Relaxed structures: CdZn3O4

Biaxial strain was applied to CdZn3O4 in the (001) plane. Positive strain is tensile. Indices refer to the conventional cell of the ordered crystal (Cm). On the hexagonal axes of the simpler crystal in which Zn and Cd aren't told apart, (001) is of the type {10-10}. The atoms and the rest of the lattice relaxed, so that the only stress is the imposed one.

CdZn3O4 (Cm), relaxed in PBE (VASP):
{"group": "Cm", "cell": {"a": 10.885, "b": 6.751, "c": 7.981, "beta": 132.71}, "sites": [["Cd", "2a", 0.3268, 0, 0.6697], ["Cd", "2a", 0.4242, 0, 0.3364], ["O", "2a", 0.1192, 0, 0.6614], ["O", "2a", 0.166, 0.5, 0.692], ["O", "2a", 0.2107, 0, 0.3141], ["O", "2a", 0.2203, 0.5, 0.3311], ["O", "4b", 0.3922, 0.2685, 0.1542], ["O", "4b", 0.4889, 0.262, 0.8449], ["Zn", "2a", 0.3436, 0.5, 0.6723], ["Zn", "2a", 0.4065, 0.5, 0.3254], ["Zn", "4b", 0.0813, 0.2478, 0.1634], ["Zn", "4b", 0.1683, 0.2529, 0.8362]]}

CdZn3O4 (Cm), +0.75% biaxial strain in the (001) plane, relaxed in PBE (VASP):
{"group": "Cm", "cell": {"a": 10.967, "b": 6.802, "c": 7.973, "beta": 133.18}, "sites": [["Cd", "2a", 0.3273, 0, 0.6719], ["Cd", "2a", 0.4219, 0, 0.3341], ["O", "2a", 0.1211, 0, 0.6638], ["O", "2a", 0.1664, 0.5, 0.6926], ["O", "2a", 0.2103, 0, 0.3131], ["O", "2a", 0.22, 0.5, 0.3291], ["O", "4b", 0.3936, 0.2686, 0.156], ["O", "4b", 0.4886, 0.2623, 0.8432], ["Zn", "2a", 0.3431, 0.5, 0.6726], ["Zn", "2a", 0.4064, 0.5, 0.3253], ["Zn", "4b", 0.0814, 0.2476, 0.1642], ["Zn", "4b", 0.1675, 0.2533, 0.8354]]}

CdZn3O4 (Cm), +1.5% biaxial strain in the (001) plane, relaxed in PBE (VASP):
{"group": "Cm", "cell": {"a": 11.048, "b": 6.852, "c": 7.967, "beta": 133.65}, "sites": [["Cd", "2a", 0.3279, 0, 0.674], ["Cd", "2a", 0.4196, 0, 0.3316], ["O", "2a", 0.1231, 0, 0.6663], ["O", "2a", 0.1668, 0.5, 0.6931], ["O", "2a", 0.2098, 0, 0.3121], ["O", "2a", 0.2197, 0.5, 0.3272], ["O", "4b", 0.395, 0.2687, 0.1577], ["O", "4b", 0.4882, 0.2626, 0.8415], ["Zn", "2a", 0.3426, 0.5, 0.6729], ["Zn", "2a", 0.4063, 0.5, 0.3253], ["Zn", "4b", 0.0814, 0.2474, 0.165], ["Zn", "4b", 0.1668, 0.2537, 0.8346]]}

CdZn3O4 (Cm), +2.25% biaxial strain in the (001) plane, relaxed in PBE (VASP):
{"group": "Cm", "cell": {"a": 11.13, "b": 6.903, "c": 7.962, "beta": 134.12}, "sites": [["Cd", "2a", 0.3285, 0, 0.6762], ["Cd", "2a", 0.4174, 0, 0.3293], ["O", "2a", 0.125, 0, 0.6688], ["O", "2a", 0.1673, 0.5, 0.6937], ["O", "2a", 0.2094, 0, 0.3111], ["O", "2a", 0.2194, 0.5, 0.3253], ["O", "4b", 0.3963, 0.2688, 0.1594], ["O", "4b", 0.4878, 0.2628, 0.8398], ["Zn", "2a", 0.3422, 0.5, 0.6732], ["Zn", "2a", 0.4063, 0.5, 0.3252], ["Zn", "4b", 0.0815, 0.2472, 0.1657], ["Zn", "4b", 0.166, 0.2541, 0.8338]]}

CdZn3O4 (Cm), +2.25% biaxial strain in the (001) plane, other dimensions held, relaxed in PBE (VASP):
{"group": "Cm", "cell": {"a": 11.13, "b": 6.903, "c": 8.064, "beta": 133.35}, "sites": [["Cd", "2a", 0.0791, 0.5, 0.6673], ["Cd", "2a", 0.1717, 0.5, 0.3279], ["O", "2a", 0.2797, 0, 0.6714], ["O", "2a", 0.29, 0.5, 0.6876], ["O", "2a", 0.3347, 0, 0.3077], ["O", "2a", 0.3766, 0.5, 0.3346], ["O", "4b", 0.0119, 0.2373, 0.1576], ["O", "4b", 0.106, 0.2316, 0.8433], ["Zn", "2a", 0.0926, 0, 0.6738], ["Zn", "2a", 0.1576, 0, 0.327], ["Zn", "4b", 0.3327, 0.2469, 0.1643], ["Zn", "4b", 0.419, 0.2533, 0.8361]]}
